Crystal record: Al3B5N5P3 (Cm)

The starting structure is that of BN (P-6m2), with 3/8 of the N replaced by P and 3/8 of the B replaced by Al in one ordered arrangement.

Our DFT code relaxed the cell in r2SCAN+D3(BJ), with our DFT code's soft PAW datasets, plane waves to 500 eV, Gaussian smearing of 0.02 eV. That geometry also served for the hybrid HSE06+D3(BJ) (our DFT code). A copy was also relaxed with rVV10 (our DFT code).

Computing times, on virtual CPUs of a shared AMD EPYC server
Method | k-points | One run
r2SCAN+D3(BJ) (our DFT code) | 8×5×8 | 3 min on 1 CPU
r2SCAN+D3(BJ) (VASP) | 8×5×8 | not given
rVV10 (our DFT code) | 8×5×8 | 88 s on 1 CPU
r2SCAN+D3(BJ)-ATM (our DFT code) | 8×5×8 | 1.8 min on 1 CPU
mTASK (VASP) | 8×5×8 | not given
HSEsol (our DFT code) | 5×3×5 | 78 s on 2 CPUs
HSE06+D3(BJ) (our DFT code) | 5×3×5 | 80 s on 2 CPUs
One run is the wall time to compute the 16-atom cell from scratch, at fixed geometry with those k-points, plus any analysis of its bands, orbitals and charges, which differs between methods. Semilocal runs correct the energies, forces and stresses of HSEsol (our DFT code) and HSE06+D3(BJ) (our DFT code) for a coarse k-mesh, and a single run's time leaves them out.

The formation energy's elemental references include orthorhombic P. The HSE06+D3(BJ) k-mesh is coarse, which can put its gap about 0.05 eV off.

Method | Band gap (eV) | Formation energy (eV/atom) | Volume per atom (Å³) | Harmonic-mean electron mass (m_e)
r2SCAN+D3(BJ) | 0.98 | −0.668 | 10.81 | 0.887
HSE06+D3(BJ) | 1.55 | n/a | n/a | 0.862
rVV10 | 1.01 | −0.595 | 11.17 | 0.968

In r2SCAN+D3(BJ) the gap is indirect; the valence edge is mainly P p and B p; the conduction edge is mainly B p and N p.

At 0 K, rVV10 finds it unstable against strain.

The crystal is monoclinic (Cm). Its primitive cell in fractional coordinates:
a, b, c = 3.018, 5.064, 11.496 Å; α, β, γ = 83.41°, 97.54°, 90°
B 0.096 0.6366 0.1921
B 0.6224 0.0155 0.2448
B 0.7805 0.2988 0.5611
B 0.8503 0.6688 0.7006
B 0.2522 0.6978 0.5043
N 0.0269 0.7179 0.0538
N 0.6174 0.7428 0.2349
N 0.4766 0.2443 0.9531
N 0.2562 0.4196 0.5124
N 0.8478 0.3611 0.6957
Al 0.0159 0.0941 0.0318
Al 0.4894 0.6039 0.9789
Al 0.3919 0.2468 0.7839
P 0.1141 0.2339 0.2282
P 0.7707 0.8937 0.5413
P 0.3916 0.7912 0.7832